Relaxed structures: TaPt2

Films of TaPt2 with (110) faces were cut to different thicknesses. Each has the bulk's composition, and bare surfaces. The in-plane lattice was held at the bulk's, and all atoms relaxed.

The (110) surface of TaPt2 (I4/mmm), 4.8 Å film, relaxed in r2SCAN:
6
Lattice="4.7941 0 0 -2.397 4.2172 0 0 0 15.3859" pbc="T T F"
Ta 2.397 0 6.61
Pt 0 1.342 6.551
Pt 2.397 2.875 6.551
Ta 0 0 8.776
Pt 2.397 1.342 8.835
Pt 0 2.875 8.835

The (110) surface of TaPt2 (I4/mmm), 4.8 Å film, relaxed in PBEsol:
6
Lattice="4.772 0 0 -2.386 4.1953 0 0 0 15.3859" pbc="T T F"
Ta 2.386 0 6.606
Pt 0 1.338 6.558
Pt 2.386 2.857 6.558
Ta 0 0 8.78
Pt 2.386 1.338 8.828
Pt 0 2.857 8.828

The (110) surface of TaPt2 (I4/mmm), 7.2 Å film, relaxed in r2SCAN:
9
Lattice="4.7941 0 0 -2.397 4.2172 0 0 0 17.7718" pbc="T T F"
Ta 2.397 0 6.569
Pt 0 1.357 6.56
Pt 2.397 2.86 6.56
Ta 0 0 8.886
Pt 2.397 1.34 8.886
Pt 0 2.877 8.886
Ta 2.397 0 11.203
Pt 0 1.357 11.212
Pt 2.397 2.86 11.212

The (110) surface of TaPt2 (I4/mmm), 7.2 Å film, relaxed in PBEsol:
9
Lattice="4.772 0 0 -2.386 4.1953 0 0 0 17.7718" pbc="T T F"
Ta 2.386 0 6.572
Pt 0 1.353 6.571
Pt 2.386 2.842 6.571
Ta 0 0 8.886
Pt 2.386 1.337 8.886
Pt 0 2.858 8.886
Ta 2.386 0 11.2
Pt 0 1.353 11.201
Pt 2.386 2.842 11.201

The (110) surface of TaPt2 (I4/mmm), 9.5 Å film, relaxed in r2SCAN:
12
Lattice="4.7941 0 0 -2.397 4.2172 0 0 0 20.1578" pbc="T T F"
Pt 0 1.361 6.54
Pt 2.397 2.856 6.54
Ta 2.397 0 6.574
Ta 0 0 8.838
Pt 2.397 1.349 8.895
Pt 0 2.869 8.895
Ta 2.397 0 11.32
Pt 0 1.349 11.262
Pt 2.397 2.869 11.262
Ta 0 0 13.583
Pt 2.397 1.361 13.617
Pt 0 2.856 13.617

The (110) surface of TaPt2 (I4/mmm), 9.5 Å film, relaxed in PBEsol:
12
Lattice="4.772 0 0 -2.386 4.1953 0 0 0 20.1578" pbc="T T F"
Ta 2.386 0 6.583
Pt 0 1.357 6.556
Pt 2.386 2.838 6.556
Ta 0 0 8.846
Pt 2.386 1.346 8.9
Pt 0 2.849 8.9
Ta 2.386 0 11.312
Pt 0 1.346 11.258
Pt 2.386 2.849 11.258
Ta 0 0 13.574
Pt 2.386 1.357 13.602
Pt 0 2.838 13.602

The (110) surface of TaPt2 (I4/mmm), 11.9 Å film, relaxed in r2SCAN:
15
Lattice="4.7941 0 0 -2.397 4.2172 0 0 0 22.5437" pbc="T T F"
Pt 0 1.356 6.538
Pt 2.397 2.861 6.538
Ta 2.397 0 6.573
Ta 0 0 8.849
Pt 2.397 1.355 8.88
Pt 0 2.862 8.88
Ta 2.397 0 11.272
Pt 0 1.363 11.272
Pt 2.397 2.854 11.272
Ta 0 0 13.695
Pt 2.397 1.355 13.664
Pt 0 2.862 13.664
Ta 2.397 0 15.971
Pt 0 1.356 16.006
Pt 2.397 2.861 16.006

The (110) surface of TaPt2 (I4/mmm), 11.9 Å film, relaxed in PBEsol:
15
Lattice="4.772 0 0 -2.386 4.1953 0 0 0 22.5437" pbc="T T F"
Ta 2.386 0 6.587
Pt 0 1.352 6.559
Pt 2.386 2.843 6.559
Ta 0 0 8.861
Pt 2.386 1.353 8.89
Pt 0 2.843 8.89
Ta 2.386 0 11.272
Pt 0 1.36 11.272
Pt 2.386 2.835 11.272
Ta 0 0 13.683
Pt 2.386 1.353 13.654
Pt 0 2.843 13.654
Ta 2.386 0 15.956
Pt 0 1.352 15.985
Pt 2.386 2.843 15.985
